Relaxed structures: GeC

One point defect at a time was put into GeC: C vacancy (site 1 of 3); Ge vacancy (site 2 of 3); H interstitial. The perfect cell has 30 atoms. Its lattice was held, and the atoms relaxed.

GeC (Imm2), relaxed in r2SCAN:
{"group": "Imm2", "cell": {"a": 2.73, "b": 3.155, "c": 20.238}, "sites": [["C", "2a", 0, 0, 0.2855], ["C", "2b", 0, 0.5, 0.1196], ["C", "2b", 0, 0.5, 0.7467], ["Ge", "2a", 0, 0, 0.0591], ["Ge", "2a", 0, 0, 0.6841], ["Ge", "2b", 0, 0.5, 0.355]]}

GeC (Imm2), relaxed in PBE:
{"group": "Imm2", "cell": {"a": 2.719, "b": 3.187, "c": 20.95}, "sites": [["C", "2a", 0, 0, 0.2837], ["C", "2b", 0, 0.5, 0.1205], ["C", "2b", 0, 0.5, 0.747], ["Ge", "2a", 0, 0, 0.0606], ["Ge", "2a", 0, 0, 0.6854], ["Ge", "2b", 0, 0.5, 0.3527]]}

A neutral C vacancy (site 1 of 3) in GeC (Imm2), 30-atom cell, relaxed in r2SCAN:
29
Lattice="5.4604 -3.1554 0 2.7302 6.3108 0 -4.0953 -1.5777 10.1188" pbc="T T T"
Ge -0.024 0.22 1.236
Ge 2.722 0.198 1.169
Ge 5.462 0.182 1.203
Ge 2.737 3.336 1.173
Ge 5.48 3.301 1.231
C 2.722 -1.395 2.36
C 2.737 1.765 2.394
C 2.722 4.915 2.38
C 5.472 1.71 2.466
C -0.008 1.81 2.479
Ge 1.361 -1.377 3.649
Ge 4.046 -1.325 3.7
Ge 4.087 1.743 3.714
Ge 1.389 1.838 3.709
Ge 1.398 4.886 3.722
C -1.366 0.183 4.902
C 1.256 0.174 4.937
C 4.205 3.346 4.948
C 3.838 0.196 4.995
C 1.613 3.343 5.016
C 2.808 -2.911 5.644
C -0.071 0.339 5.607
C 2.519 0.305 5.673
C 2.938 3.354 5.71
Ge -0.018 3.371 6.29
Ge -0.084 0.98 7.436
Ge 2.833 -2.46 7.514
Ge 2.491 0.731 7.63
Ge 0.236 -2.857 7.693

A neutral C vacancy (site 1 of 3) in GeC (Imm2), 30-atom cell, relaxed in PBE:
29
Lattice="5.4374 -3.1866 0 2.7188 6.3733 0 -4.0781 -1.5933 10.4748" pbc="T T T"
Ge 2.707 0.173 1.248
Ge -0.02 0.195 1.323
Ge 5.438 0.151 1.277
Ge 2.728 3.337 1.255
Ge 5.451 3.308 1.314
C 2.701 -1.435 2.471
C 2.733 1.751 2.506
C 2.705 4.935 2.493
C 5.454 1.703 2.564
C -0.008 1.794 2.587
Ge 1.349 -1.407 3.818
Ge 4.027 -1.359 3.858
Ge 4.079 1.741 3.878
Ge 1.386 1.838 3.868
Ge 1.386 4.918 3.89
C -1.361 0.163 5.094
C 1.249 0.155 5.125
C 4.187 3.349 5.132
C 3.83 0.172 5.157
C 1.601 3.357 5.183
C 2.79 -2.933 5.824
C -0.068 0.326 5.794
C 2.523 0.293 5.841
C 2.915 3.399 5.882
Ge -0.018 3.398 6.484
Ge -0.07 0.981 7.645
Ge 2.792 -2.306 7.667
Ge 2.566 0.869 7.782
Ge 0.174 -2.667 7.862

A neutral Ge vacancy (site 2 of 3) in GeC (Imm2), 30-atom cell, relaxed in r2SCAN:
29
Lattice="5.4604 -3.1554 0 2.7302 6.3108 0 -4.0953 -1.5777 10.1188" pbc="T T T"
Ge -0.014 -0.007 1.213
Ge 2.744 0.007 1.213
Ge 5.471 -0.001 1.217
Ge 2.73 3.155 1.207
Ge 5.45 3.156 1.217
C 2.709 -1.575 2.435
C 0.021 1.575 2.435
C 2.753 1.589 2.429
C 5.46 1.578 2.422
C 2.708 4.722 2.429
Ge 4.095 -1.578 3.691
Ge 1.343 -1.545 3.724
Ge 1.387 1.545 3.724
Ge 4.109 1.591 3.741
Ge 1.352 4.72 3.741
C -1.376 -0.019 4.988
C 1.365 0 4.998
C 4.106 0.019 4.988
C 4.118 3.132 5.021
C 1.342 3.178 5.021
C 2.74 -2.935 5.637
C -0.01 2.935 5.637
C -0.007 0.015 5.79
C 2.737 -0.015 5.79
C 2.73 3.155 5.831
Ge 2.759 -1.625 7.143
Ge -0.028 1.625 7.143
Ge 0.058 -1.577 7.258
Ge 2.672 1.577 7.258

A neutral Ge vacancy (site 2 of 3) in GeC (Imm2), 30-atom cell, relaxed in PBE:
29
Lattice="5.4374 -3.1866 0 2.7188 6.3733 0 -4.0781 -1.5933 10.4748" pbc="T T T"
Ge -0.011 -0.005 1.291
Ge 2.73 0.005 1.291
Ge 5.448 -0.008 1.281
Ge 2.719 3.187 1.266
Ge 5.427 3.195 1.281
C 2.683 -1.593 2.543
C 0.036 1.593 2.543
C 2.764 1.608 2.532
C 5.437 1.593 2.516
C 2.673 4.765 2.532
Ge 4.078 -1.593 3.835
Ge 1.325 -1.559 3.878
Ge 1.394 1.559 3.878
Ge 4.099 1.61 3.911
Ge 1.338 4.764 3.911
C -1.368 -0.016 5.167
C 1.359 0 5.179
C 4.087 0.016 5.167
C 1.345 3.206 5.208
C 4.093 3.167 5.208
C 2.726 -2.955 5.811
C -0.007 2.955 5.811
C -0.007 0.012 5.952
C 2.726 -0.012 5.952
C 2.719 3.187 5.999
Ge 2.744 -1.633 7.333
Ge -0.025 1.633 7.333
Ge 0.043 -1.592 7.464
Ge 2.676 1.592 7.464

A neutral H interstitial in GeC (Imm2), 30-atom cell, relaxed in r2SCAN:
31
Lattice="5.4604 -3.1554 0 2.7302 6.3108 0 -4.0953 -1.5777 10.1188" pbc="T T T"
H 4.051 3.155 0.408
Ge 0.03 0.003 1.239
Ge 5.342 -0.003 1.239
Ge 2.495 3.153 1.223
Ge 5.608 3.157 1.223
Ge 2.686 0 1.257
C 2.696 -1.591 2.436
C 2.676 1.591 2.436
C 5.411 1.603 2.441
C 2.691 4.708 2.441
C -0.044 1.578 2.477
Ge 1.326 -1.603 3.739
Ge 4.047 1.603 3.739
Ge 1.321 4.733 3.747
Ge 4.048 -1.583 3.762
Ge 1.324 1.583 3.762
C -1.411 -0.006 5.02
C 1.323 -0.007 5.007
C 4.049 0.007 5.007
C 1.323 3.161 5.02
C 4.051 3.155 5.03
C 2.686 -3.162 5.808
C -0.042 -0.006 5.796
C 2.686 0 5.793
C -0.046 3.161 5.796
C 2.686 3.162 5.808
Ge -0.041 -1.574 7.217
Ge 2.692 -1.576 7.208
Ge -0.044 1.578 7.198
Ge 2.681 1.576 7.208
Ge -0.048 4.729 7.217

A neutral H interstitial in GeC (Imm2), 30-atom cell, relaxed in PBE:
31
Lattice="5.4374 -3.1866 0 2.7188 6.3733 0 -4.0781 -1.5933 10.4748" pbc="T T T"
H 4.034 3.187 0.479
Ge 0.028 0.005 1.319
Ge 2.675 0 1.326
Ge 5.322 -0.005 1.319
Ge 2.487 3.186 1.325
Ge 5.582 3.188 1.325
C 2.683 -1.601 2.54
C 2.667 1.601 2.54
C -0.044 1.593 2.587
C 5.385 1.615 2.553
C 2.684 4.758 2.553
Ge 1.322 -1.614 3.896
Ge 4.03 -1.598 3.915
Ge 1.32 1.598 3.915
Ge 4.028 1.614 3.896
Ge 1.316 4.78 3.899
C -1.405 -0.006 5.195
C 1.318 -0.005 5.186
C 4.031 0.005 5.186
C 1.317 3.192 5.195
C 4.034 3.187 5.205
C 2.675 -3.195 5.97
C -0.042 -0.005 5.957
C 2.675 0 5.958
C -0.046 3.191 5.957
C 2.674 3.195 5.97
Ge -0.041 -1.589 7.414
Ge 2.679 -1.592 7.405
Ge -0.044 1.593 7.395
Ge 2.67 1.592 7.405
Ge -0.046 4.776 7.414
